Computed properties of AgCu4AuSn2 (Pmm2)

This crystal was modelled from AgCu4NiSn2 (Pmm2; itself made from Cu3Sn by substitution) by replacing Ni by Au.

How was it computed?
We optimised the atoms and lattice with plane-wave r2SCAN in VASP, keeping the symmetry. For comparison we relaxed it with PBEsol (VASP) and the machine-learned potential PET-OMat-S.

Computing times, on virtual CPUs of a shared Intel Xeon server
Method | k-points | One run
r2SCAN (VASP) | 8×7×8 | not given
r2SCAN (GPAW) | 8×7×8 | 7.8 min on 8 CPUs
PBEsol (VASP) | 8×7×8 | not given
MS1 (VASP) | 8×7×8 | not given
PET-OMat-S | n/a | under 1 s on 1 CPU
One run is the wall time to compute the 8-atom cell from scratch, at fixed geometry with those k-points, plus any analysis of its bands, orbitals and charges, which differs between methods.

The density of states is a broadened average over interpolated bands, and can be 20% or more from the value at the Fermi level itself.

Where are the atoms?
data_AgCu4AuSn2
_symmetry_space_group_name_H-M 'Pmm2'
_symmetry_Int_Tables_number 25
_cell_length_a 4.411
_cell_length_b 5.863
_cell_length_c 4.861
_cell_angle_alpha 90
_cell_angle_beta 90
_cell_angle_gamma 90
loop_
_atom_site_label
_atom_site_fract_x
_atom_site_fract_y
_atom_site_fract_z
Au1 0.5 0 0.3149
Cu1 0 0.2513 0.1586
Cu2 0.5 0.2501 0.8409
Ag1 0 0.5 0.6873
Sn1 0.5 0.5 0.3134
Sn2 0 0 0.6853

What is known of its stability?
At 0 K, PET-OMat-S finds almost no stiffness against one strain. In r2SCAN it is unstable against its elements.

What does the calculation predict?
Property | Method and value
Formation energy (eV/atom) | r2SCAN gives 0.042, PBEsol gives −0.022, PET-OMat-S gives 0.002
Volume per atom (Å³) | r2SCAN gives 15.71, PBEsol gives 15.36, PET-OMat-S gives 16.18
Density of states at E_F (states/eV per atom) | r2SCAN gives 0.25, PBEsol gives 0.26

It has no band gap in r2SCAN.